Relaxed structures: TaNb3O8

Shear strain was applied to TaNb3O8 between [010] and [100]. The strain is the decrease of the right angle between them, in hundredths of a radian. Indices refer to the conventional cell of the ordered crystal (Cmmm). On the tetragonal axes of the simpler crystal in which Nb and Ta aren't told apart, [010] is of the type <110> and [100] is of the type <110>. Only the atoms relaxed in the strained cells.

TaNb3O8 (Cmmm), +1.8% shear strain between [010] and [100], relaxed in r2SCAN (VASP):
{"group": "P2/m", "cell": {"a": 4.851, "b": 5.92, "c": 4.939, "beta": 90.87}, "sites": [["Nb", "1b", 0, 0.5, 0], ["Nb", "2l", 0.5, 0.272, 0.5], ["O", "2m", 0.2858, 0, 0.706], ["O", "2n", 0.2726, 0.5, 0.7156], ["O", "4o", 0.2135, 0.2399, 0.2032], ["Ta", "1a", 0, 0, 0]]}

TaNb3O8 (Cmmm), +1.8% shear strain between [010] and [100], relaxed in PBEsol (VASP) (doubtful: this method may have relaxed the cell to another structure than the given one):
{"group": "P2/m", "cell": {"a": 4.879, "b": 5.774, "c": 4.967, "beta": 90.05}, "sites": [["Nb", "1b", 0, 0.5, 0], ["Nb", "2l", 0.5, 0.2523, 0.5], ["O", "2m", 0.2844, 0, 0.7089], ["O", "2n", 0.2844, 0.5, 0.7089], ["O", "4o", 0.2137, 0.2462, 0.2066], ["Ta", "1a", 0, 0, 0]]}

TaNb3O8 (Cmmm), +3.6% shear strain between [010] and [100], relaxed in r2SCAN (VASP):
{"group": "P2/m", "cell": {"a": 4.807, "b": 5.92, "c": 4.983, "beta": 90.87}, "sites": [["Nb", "1b", 0, 0.5, 0], ["Nb", "2l", 0.5, 0.2719, 0.5], ["O", "2m", 0.2828, 0, 0.7033], ["O", "2n", 0.2686, 0.5, 0.7118], ["O", "4o", 0.2172, 0.2401, 0.1997], ["Ta", "1a", 0, 0, 0]]}

TaNb3O8 (Cmmm), +3.6% shear strain between [010] and [100], relaxed in PBEsol (VASP) (doubtful: this method may have relaxed the cell to another structure than the given one):
{"group": "P2/m", "cell": {"a": 4.834, "b": 5.774, "c": 5.012, "beta": 90.05}, "sites": [["Nb", "1b", 0, 0.5, 0], ["Nb", "2l", 0.5, 0.2524, 0.5], ["O", "2m", 0.2806, 0, 0.7053], ["O", "2n", 0.2803, 0.5, 0.7052], ["O", "4o", 0.2177, 0.2463, 0.2028], ["Ta", "1a", 0, 0, 0]]}

TaNb3O8 (Cmmm), +5.4% shear strain between [010] and [100], relaxed in r2SCAN (VASP):
{"group": "P2/m", "cell": {"a": 4.763, "b": 5.92, "c": 5.027, "beta": 90.87}, "sites": [["Nb", "1b", 0, 0.5, 0], ["Nb", "2l", 0.5, 0.2718, 0.5], ["O", "2m", 0.2798, 0, 0.7008], ["O", "2n", 0.2647, 0.5, 0.7083], ["O", "4o", 0.2209, 0.2403, 0.1963], ["Ta", "1a", 0, 0, 0]]}

TaNb3O8 (Cmmm), +5.4% shear strain between [010] and [100], relaxed in PBEsol (VASP) (doubtful: this method may have relaxed the cell to another structure than the given one):
{"group": "P2/m", "cell": {"a": 4.79, "b": 5.774, "c": 5.056, "beta": 90.05}, "sites": [["Nb", "1b", 0, 0.5, 0], ["Nb", "2l", 0.5, 0.2526, 0.5], ["O", "2m", 0.2773, 0, 0.7022], ["O", "2n", 0.2765, 0.5, 0.702], ["O", "4o", 0.2214, 0.2463, 0.1995], ["Ta", "1a", 0, 0, 0]]}
